Crystal record: Re6Fe6Al3Ga (Fmm2)

This crystal was built from Mn3Fe3Ga2 (Pmmm) by replacing Mn by Re, then replacing 75% of the Ga by Al in an ordered pattern.

How was it computed?
The geometry is from r2SCAN (VASP, 450 eV cutoff) under symmetry constraints. Values from PBEsol (GPAW) and the machine-learned potential PET-OMat-S follow a separate relaxation.

Computing times, on virtual CPUs of a shared Intel Xeon server
Method | k-points | One run
r2SCAN (VASP) | 7×7×7 | not given
PBEsol (GPAW) | 7×7×7 | 25 min on 8 CPUs
PET-OMat-S | n/a | under 1 s on 1 CPU
PBEsol+DMFT (w2dynamics) | 8×8×8 | not given
One run is the wall time to compute the 16-atom cell from scratch, at fixed geometry with those k-points, plus any analysis of its bands, orbitals and charges, which differs between methods. DMFT's k-points and times are for primitive cells, which can have fewer atoms, and one run covers its bands and all the iterations of its loop.

r2SCAN tends to overstate a metal's moments. The spins were started parallel, and another order may lie lower.

Where are the atoms?
The crystal is orthorhombic (Fmm2). Its primitive cell in extended XYZ format, in Å:
16
Lattice="-4.133 3.1242 0 4.133 3.1242 0 0 3.1242 -8.3481" pbc="T T T"
Re -0.004 3.124 -8.34
Re 0.004 6.248 -8.34
Re 0 4.686 -6.224
Re 0 7.81 -6.224
Re 0 4.686 -2.12
Re 0 1.562 -2.12
Fe 0.012 3.124 -4.177
Fe -0.012 6.248 -4.177
Fe -2.067 4.684 -0.004
Fe -2.067 1.564 -0.004
Fe 2.067 4.685 -4.173
Fe -2.067 4.688 -4.173
Al -2.067 6.248 -6.277
Al 2.067 6.248 -6.269
Al 2.067 3.124 -2.069
Ga -2.067 3.124 -2.095

What does the calculation predict?
Property | r2SCAN | PBEsol | PET-OMat-S
Formation energy (eV/atom) | −0.003 | 0.033 | 0.022
Spin moment per atom (μB) | 0.99 | 0.62 | n/a
Volume per atom (Å³) | 13.47 | 13.00 | 13.46
Bulk modulus (GPa) | n/a | n/a | 192

It has no band gap in r2SCAN, and the states at the Fermi level are mainly Re d and Fe d. Dynamical mean-field theory (PBEsol+DMFT in w2dynamics; U = 6.6 eV and J = 0.82 eV on Fe d) describes the paramagnet at 600 K. Such results depend on U and J. The paramagnet is a metal whose carriers scatter off the localised d electrons of Fe, so no mass enhancement is given. It has unscreened d moments of up to 2.2 μB.

What is known of its stability?
At 0 K, PET-OMat-S finds no imaginary vibration in a supercell of 64 atoms.